Relaxed structures: Zr2TaC2N

Films of Zr2TaC2N with (001) faces were cut to different thicknesses. Each has the bulk's composition, and bare surfaces. Indices refer to the conventional cell of the ordered crystal (I4/mmm). The in-plane lattice was held at the bulk's, and all atoms relaxed.

The (001) surface of Zr2TaC2N (I4/mmm), 6.8 Å film, relaxed in r2SCAN (VASP):
6
Lattice="3.2574 0 0 0 3.2574 0 0 0 17.5277" pbc="T T F"
C 0 0 6.528
Zr 1.629 1.629 6.604
Ta 0 0 8.764
N 1.629 1.629 8.764
Zr 1.629 1.629 10.923
C 0 0 11

The (001) surface of Zr2TaC2N (I4/mmm), 6.8 Å film, relaxed in PBEsol (VASP):
6
Lattice="3.2307 0 0 0 3.2307 0 0 0 17.5277" pbc="T T F"
C 0 0 6.531
Zr 1.615 1.615 6.618
Ta 0 0 8.764
N 1.615 1.615 8.764
Zr 1.615 1.615 10.909
C 0 0 10.997

The (001) surface of Zr2TaC2N (I4/mmm), 13.7 Å film, relaxed in r2SCAN (VASP):
12
Lattice="3.2574 0 0 0 3.2574 0 0 0 24.3533" pbc="T T F"
C 0 0 6.547
Zr 1.629 1.629 6.588
N 1.629 1.629 8.732
Ta 0 0 8.78
C 0 0 10.961
Zr 1.629 1.629 11.02
Zr 0 0 13.334
C 1.629 1.629 13.392
N 0 0 15.622
Ta 1.629 1.629 15.573
Zr 0 0 17.765
C 1.629 1.629 17.806

The (001) surface of Zr2TaC2N (I4/mmm), 13.7 Å film, relaxed in PBEsol (VASP):
12
Lattice="3.2307 0 0 0 3.2307 0 0 0 24.3533" pbc="T T F"
C 0 0 6.56
Zr 1.615 1.615 6.618
Ta 0 0 8.793
N 1.615 1.615 8.753
C 0 0 10.976
Zr 1.615 1.615 11.02
Zr 0 0 13.333
C 1.615 1.615 13.378
N 0 0 15.6
Ta 1.615 1.615 15.561
Zr 0 0 17.735
C 1.615 1.615 17.794

The (001) surface of Zr2TaC2N (I4/mmm), 20.5 Å film, relaxed in r2SCAN (VASP):
18
Lattice="3.2574 0 0 0 3.2574 0 0 0 31.179" pbc="T T F"
C 0 0 6.536
Zr 1.629 1.629 6.565
N 1.629 1.629 8.697
Ta 0 0 8.777
C 0 0 10.953
Zr 1.629 1.629 10.987
Zr 0 0 13.296
C 1.629 1.629 13.41
N 0 0 15.589
Ta 1.629 1.629 15.589
C 1.629 1.629 17.769
Zr 0 0 17.883
C 0 0 20.226
Zr 1.629 1.629 20.192
Ta 0 0 22.402
N 1.629 1.629 22.482
C 0 0 24.643
Zr 1.629 1.629 24.613

The (001) surface of Zr2TaC2N (I4/mmm), 20.5 Å film, relaxed in PBEsol (VASP):
18
Lattice="3.2307 0 0 0 3.2307 0 0 0 31.179" pbc="T T F"
C 0 0 6.583
Zr 1.615 1.615 6.627
Ta 0 0 8.816
N 1.615 1.615 8.751
C 0 0 10.992
Zr 1.615 1.615 11.019
Zr 0 0 13.319
C 1.615 1.615 13.413
N 0 0 15.589
Ta 1.615 1.615 15.589
C 1.615 1.615 17.766
Zr 0 0 17.86
C 0 0 20.187
Zr 1.615 1.615 20.159
Ta 0 0 22.363
N 1.615 1.615 22.428
C 0 0 24.596
Zr 1.615 1.615 24.552
